Crystal record: CsSnBrCl2 (P4/mmm)

This crystal was built from CsPbBr3 (Pm-3m) by replacing 66.7% of the Br by Cl in an ordered pattern, then replacing Pb by Sn.

Method
The geometry is from PBE (Quantum ESPRESSO, 60 Ry cutoff) under symmetry constraints. Single-point runs followed with PBEsol (VASP). Values from the machine-learned potential PET-MAD-S 1.6 follow a separate relaxation.

Computing times, on virtual CPUs of a shared server
Method | k-points | One run
PBE (Quantum ESPRESSO) | 5×5×4 | 2.8 min on 2 CPUs
PBEsol (VASP) | 5×5×4 | not given
PET-MAD-S 1.6 | n/a | under 1 s on 1 CPU
One run is the wall time to compute the 5-atom cell from scratch, at fixed geometry with those k-points, plus any analysis of its bands, orbitals and charges, which differs between methods.

A machine-learned potential finds that this structure, once disturbed, distorts and gains at least 11 meV per atom. The formation energy's elemental references include the Br2 molecule.

Properties
Property | PBE | PET-MAD-S 1.6 | PBEsol
Band gap (eV) | 0.67 | n/a | 0.57
Formation energy (eV/atom) | −1.438 | −1.592 | n/a
Volume per atom (Å³) | 37.36 | 36.18 | n/a
Bulk modulus (GPa) | n/a | 24 | n/a

In PBE the gap is direct; the valence edge is mainly Sn s, Cl p and Br p; the conduction edge is mainly Sn p.

Experiment
The measured band gap is 2.42 eV (Karmakar et al., 2020; on samples of about this composition whose sites are disordered), while PBE gives 0.67 eV.

Stability
At 0 K, PET-MAD-S 1.6 finds it unstable, with imaginary vibration at the zone centre (down to 43i cm⁻¹).

Structure
Tetragonal, P4/mmm (No. 123), with a = 5.611 Å, c = 5.935 Å
Br 1c (1/2, 1/2, 0)
Cl 2e (0, 1/2, 1/2)
Cs 1a (0, 0, 0)
Sn 1d (1/2, 1/2, 1/2)

Sn has 2 Br at 2.97 and 4 Cl at 2.81 Å.